Relaxed structures: Ti6PdSn

The Pd and Sn atoms of Ti6PdSn were arranged in different patterns on the sites that they share. All patterns used one cell of 24 atoms with 6 of these sites, and the atoms and the lattice relaxed.

Ti6PdSn (R-3), relaxed in r2SCAN:
{"group": "R-3", "cell": {"a": 7.255, "c": 8.89}, "sites": [["Pd", "3a", 0, 0, 0], ["Sn", "3b", 0, 0, 0.5], ["Ti", "18f", 0.0059, 0.2529, 0.7529]]}

Ti6PdSn (R-3), relaxed in PBEsol:
{"group": "R-3", "cell": {"a": 7.184, "c": 8.803}, "sites": [["Pd", "3a", 0, 0, 0], ["Sn", "3b", 0, 0, 0.5], ["Ti", "18f", 0.0056, 0.2528, 0.7527]]}

Ti6PdSn (R-3), relaxed in r2SCAN+D3(BJ):
{"group": "R-3", "cell": {"a": 7.204, "c": 8.827}, "sites": [["Pd", "3a", 0, 0, 0], ["Sn", "3b", 0, 0, 0.5], ["Ti", "18f", 0.006, 0.253, 0.7529]]}

Ti6PdSn (P3), relaxed in PBEsol:
{"group": "P3", "cell": {"a": 7.198, "c": 8.782}, "sites": [["Pd", "1a", 0, 0, 0.0052], ["Pd", "1c", "2/3", "1/3", 0.3328], ["Pd", "1c", "2/3", "1/3", 0.8371], ["Sn", "1a", 0, 0, 0.5078], ["Sn", "1b", "1/3", "2/3", 0.1651], ["Sn", "1b", "1/3", "2/3", 0.6676], ["Ti", "3d", 0.0694, 0.4132, 0.4139], ["Ti", "3d", 0.0712, 0.6677, 0.9187], ["Ti", "3d", 0.2501, 0.2469, 0.2506], ["Ti", "3d", 0.2557, 0.0081, 0.763], ["Ti", "3d", 0.4208, 0.0921, 0.0839], ["Ti", "3d", 0.4291, 0.3332, 0.5868]]}

Ti6PdSn (P3), relaxed in r2SCAN+D3(BJ):
{"group": "P3", "cell": {"a": 7.217, "c": 8.806}, "sites": [["Pd", "1a", 0, 0, 0.0049], ["Pd", "1c", "2/3", "1/3", 0.3334], ["Pd", "1c", "2/3", "1/3", 0.8372], ["Sn", "1a", 0, 0, 0.5071], ["Sn", "1b", "1/3", "2/3", 0.1656], ["Sn", "1b", "1/3", "2/3", 0.6677], ["Ti", "3d", 0.07, 0.4139, 0.4143], ["Ti", "3d", 0.072, 0.6678, 0.9187], ["Ti", "3d", 0.2505, 0.2467, 0.2503], ["Ti", "3d", 0.2553, 0.0078, 0.7627], ["Ti", "3d", 0.4208, 0.092, 0.0839], ["Ti", "3d", 0.4284, 0.3329, 0.587]]}

Ti6PdSn (P-3), relaxed in PBEsol:
{"group": "P-3", "cell": {"a": 7.173, "c": 8.839}, "sites": [["Pd", "1a", 0, 0, 0], ["Pd", "2d", "1/3", "2/3", 0.1618], ["Sn", "1b", 0, 0, 0.5], ["Sn", "2d", "1/3", "2/3", 0.6699], ["Ti", "6g", 0.0082, 0.2551, 0.241], ["Ti", "6g", 0.0763, 0.4091, 0.9213], ["Ti", "6g", 0.0905, 0.6641, 0.4098]]}

Ti6PdSn (P-3), relaxed in r2SCAN+D3(BJ):
{"group": "P-3", "cell": {"a": 7.192, "c": 8.867}, "sites": [["Pd", "1a", 0, 0, 0], ["Pd", "2d", "1/3", "2/3", 0.1623], ["Sn", "1b", 0, 0, 0.5], ["Sn", "2d", "1/3", "2/3", 0.6694], ["Ti", "6g", 0.0087, 0.2557, 0.2411], ["Ti", "6g", 0.0772, 0.4095, 0.9213], ["Ti", "6g", 0.0899, 0.6646, 0.41]]}
